Relaxed structures: Tl2WCl4Br2

One point defect at a time was put into Tl2WCl4Br2: Br vacancy; Cl-on-Br antisite; Tl vacancy. The perfect cell has 36 atoms. Its lattice was held, and the atoms relaxed.

Tl2WCl4Br2 (C2/m), relaxed in r2SCAN:
{"group": "C2/m", "cell": {"a": 12.46, "b": 6.996, "c": 7.0, "beta": 124.06}, "sites": [["Br", "4i", 0.2449, 0, 0.2296], ["Cl", "8j", 0.0071, 0.2383, 0.245], ["Tl", "4i", 0.2499, 0.5, 0.2608], ["W", "2a", 0, 0, 0]]}

A neutral Br vacancy in Tl2WCl4Br2 (C2/m), 36-atom cell, relaxed in r2SCAN:
35
Lattice="-3.8866 -6.9956 5.8223 3.8866 -6.9956 -5.8223 4.7117 0 11.535" pbc="T T T"
Cl 2.986 -8.624 -4.437
Cl 2.986 -5.367 -4.437
Cl 0.96 -8.669 -1.37
Cl 0.96 -5.322 -1.37
Tl 3.966 -6.996 -1.295
Tl 2.214 -10.318 1.4
Tl 2.214 -3.673 1.4
Br 2.071 -6.996 1.452
Br 6.469 -6.996 4.137
Br 0.31 -10.493 4.293
Tl 0.302 -6.996 4.266
Br 0.31 -3.498 4.293
Cl 3.322 -12.166 4.38
Cl 3.347 -8.817 4.407
Cl 3.347 -5.174 4.407
Cl 3.322 -1.825 4.38
Cl -2.752 -8.613 4.676
Cl -2.752 -5.378 4.676
W 8.376 -6.996 5.566
W 2.379 -10.487 5.774
W 2.379 -3.504 5.774
Cl 1.384 -12.169 7.114
Cl 1.376 -8.817 7.12
Cl 1.376 -5.174 7.12
Cl 1.384 -1.822 7.114
Br 4.439 -10.507 7.246
Tl 4.434 -6.996 7.226
Br 4.439 -3.484 7.246
Br 2.619 -6.996 10.049
Tl 2.453 -10.344 10.123
Tl 2.453 -3.647 10.123
W 4.689 -6.996 11.519
Tl 0.626 -6.996 12.745
Cl 3.728 -8.666 12.887
Cl 3.728 -5.325 12.887

A neutral Br vacancy in Tl2WCl4Br2 (C2/m), 36-atom cell, relaxed in PBEsol:
35
Lattice="-3.8272 -6.8699 5.7206 3.8272 -6.8699 -5.7206 4.615 0 11.317" pbc="T T T"
Cl 0.976 -8.533 -1.338
Cl 0.976 -5.207 -1.338
Tl 3.853 -6.87 -1.237
Tl 2.234 -10.123 1.352
Tl 2.234 -3.617 1.352
Br 2 -6.87 1.474
Br 6.365 -6.87 3.991
Br 0.319 -10.309 4.151
Br 0.319 -3.431 4.151
Cl 3.301 -11.958 4.287
Cl 3.329 -8.632 4.327
Tl 0.316 -6.87 4.272
Cl 3.329 -5.107 4.327
Cl 3.301 -1.781 4.287
Cl -2.634 -8.471 4.675
Cl -2.634 -5.269 4.675
W 8.226 -6.87 5.461
W 2.344 -10.293 5.664
W 2.344 -3.446 5.664
Cl 7.441 -8.491 6.925
Cl 7.441 -5.249 6.925
Cl 1.318 -11.972 6.964
Cl 1.303 -8.641 6.975
Cl 1.303 -5.099 6.975
Cl 1.318 -1.768 6.964
Tl 4.426 -6.87 7.063
Br 4.349 -10.322 7.159
Br 4.349 -3.418 7.159
Br 2.564 -6.87 9.793
Tl 2.353 -10.169 9.975
Tl 2.353 -3.57 9.975
W 4.572 -6.87 11.293
Tl 0.599 -6.87 12.455
Cl 3.581 -8.527 12.628
Cl 3.581 -5.213 12.628

A neutral Cl-on-Br antisite in Tl2WCl4Br2 (C2/m), 36-atom cell, relaxed in r2SCAN:
36
Lattice="-3.8866 -6.9956 5.8223 3.8866 -6.9956 -5.8223 4.7117 0 11.535" pbc="T T T"
Tl 4.088 -6.996 -1.472
Cl 0.984 -8.663 -1.35
Cl 0.984 -5.328 -1.35
W 0.005 -6.996 -0.001
Tl 2.189 -10.523 1.373
Tl 2.189 -3.468 1.373
Br 2.05 -6.996 1.483
Br 6.581 -6.996 4.248
Br 0.298 -10.49 4.281
Br 0.298 -3.501 4.281
Cl 3.316 -12.163 4.407
Cl 3.335 -8.825 4.426
Tl 0.171 -6.996 4.414
Cl 3.335 -5.166 4.426
Cl 3.316 -1.828 4.407
Cl -2.87 -8.663 4.497
Cl -2.87 -5.328 4.497
W 2.343 -10.492 5.766
W -3.851 -6.996 5.843
W 2.343 -3.499 5.766
Cl 1.367 -12.16 7.115
Cl 1.349 -8.824 7.111
Cl 7.65 -8.662 7.082
Cl 7.65 -5.329 7.082
Cl 1.349 -5.167 7.111
Cl 1.367 -1.831 7.115
Cl -1.926 -6.996 7.24
Tl 4.564 -6.996 7.152
Br 4.396 -10.496 7.252
Br 4.396 -3.496 7.252
Br 2.663 -6.996 10.046
Tl 2.522 -10.484 10.174
Tl 2.522 -3.507 10.174
Cl 3.727 -8.663 12.878
Tl 0.657 -6.996 12.939
Cl 3.727 -5.329 12.878

A neutral Cl-on-Br antisite in Tl2WCl4Br2 (C2/m), 36-atom cell, relaxed in PBEsol:
36
Lattice="-3.8272 -6.8699 5.7206 3.8272 -6.8699 -5.7206 4.615 0 11.317" pbc="T T T"
Tl 3.998 -6.87 -1.413
Cl 1.013 -8.527 -1.319
Cl 1.013 -5.213 -1.319
W 0.003 -6.87 -0.004
Tl 2.179 -10.323 1.314
Tl 2.179 -3.416 1.314
Br 1.995 -6.87 1.513
Br 0.302 -10.3 4.142
Br 6.479 -6.87 4.099
Br 0.302 -3.44 4.142
Cl 3.294 -11.962 4.331
Cl 3.294 -1.777 4.331
Cl 3.315 -8.644 4.352
Cl -2.78 -8.526 4.429
Tl 0.15 -6.87 4.359
Cl -2.78 -5.213 4.429
Cl 3.315 -5.095 4.352
W 2.294 -10.303 5.659
W -3.79 -6.87 5.742
W 2.294 -3.437 5.659
Cl 7.464 -8.526 6.932
Cl 7.464 -5.213 6.932
Cl 1.289 -11.963 6.975
Cl 1.272 -8.647 6.972
Tl 4.511 -6.87 6.974
Cl 1.272 -5.093 6.972
Cl 1.289 -1.777 6.975
Br 4.294 -10.308 7.175
Cl -1.917 -6.87 7.172
Br 4.294 -3.432 7.175
Br 2.619 -6.87 9.793
Tl 2.432 -10.301 10.019
Tl 2.432 -3.439 10.019
Cl 3.6 -8.526 12.625
Cl 3.6 -5.213 12.625
Tl 0.647 -6.87 12.661

A neutral Tl vacancy in Tl2WCl4Br2 (C2/m), 36-atom cell, relaxed in r2SCAN:
35
Lattice="-3.8866 -6.9956 5.8223 3.8866 -6.9956 -5.8223 4.7117 0 11.535" pbc="T T T"
Cl 0.94 -8.677 -1.324
Cl 0.94 -5.314 -1.324
W 0.016 -6.996 0.008
Tl 2.2 -10.486 1.352
Tl 2.2 -3.505 1.352
Br 2.022 -6.996 1.504
Br 6.571 -6.996 4.208
Br 0.32 -10.471 4.283
Br 0.32 -3.52 4.283
Cl 3.37 -12.117 4.417
Cl 3.339 -8.808 4.442
Tl 0.166 -6.996 4.405
Cl 3.339 -5.183 4.442
Cl 3.37 -1.874 4.417
Cl -2.895 -8.651 4.465
Cl -2.895 -5.34 4.465
W 2.34 -10.495 5.757
W -3.87 -6.996 5.834
W 2.34 -3.496 5.757
Cl 7.612 -8.674 7.012
Cl 7.612 -5.317 7.012
Cl 1.391 -12.122 7.135
Cl 1.38 -8.813 7.107
Cl 1.38 -5.178 7.107
Cl 1.391 -1.869 7.135
Tl 4.61 -6.996 7.192
Br 4.4 -10.478 7.251
Br -1.842 -6.996 7.293
Br 4.4 -3.513 7.251
Br 2.661 -6.996 10.057
Tl 2.528 -10.493 10.158
Tl 2.528 -3.498 10.158
Cl 3.708 -8.646 12.889
Tl 0.597 -6.996 12.898
Cl 3.708 -5.345 12.889

A neutral Tl vacancy in Tl2WCl4Br2 (C2/m), 36-atom cell, relaxed in PBEsol:
35
Lattice="-3.8272 -6.8699 5.7206 3.8272 -6.8699 -5.7206 4.615 0 11.317" pbc="T T T"
Cl 0.964 -8.545 -1.296
Cl 0.964 -5.194 -1.296
W 0.016 -6.87 0.008
Tl 2.188 -10.288 1.283
Tl 2.188 -3.452 1.283
Br 1.971 -6.87 1.54
Br 0.315 -10.273 4.146
Br 6.468 -6.87 4.068
Br 0.315 -3.467 4.146
Cl 3.339 -11.922 4.34
Cl 3.339 -1.817 4.34
Cl 3.317 -8.633 4.366
Cl -2.811 -8.519 4.395
Tl 0.129 -6.87 4.362
Cl -2.811 -5.221 4.395
Cl 3.317 -5.107 4.366
W 2.287 -10.304 5.652
W -3.805 -6.87 5.733
W 2.287 -3.435 5.652
Cl 7.434 -8.541 6.87
Cl 7.434 -5.199 6.87
Cl 1.312 -11.922 7.006
Cl 1.304 -8.635 6.974
Tl 4.549 -6.87 7.016
Cl 1.304 -5.105 6.974
Cl 1.312 -1.817 7.006
Br 4.3 -10.291 7.171
Br -1.821 -6.87 7.217
Br 4.3 -3.448 7.171
Br 2.615 -6.87 9.809
Tl 2.443 -10.309 9.999
Tl 2.443 -3.43 9.999
Cl 3.584 -8.511 12.637
Tl 0.598 -6.87 12.621
Cl 3.584 -5.228 12.637
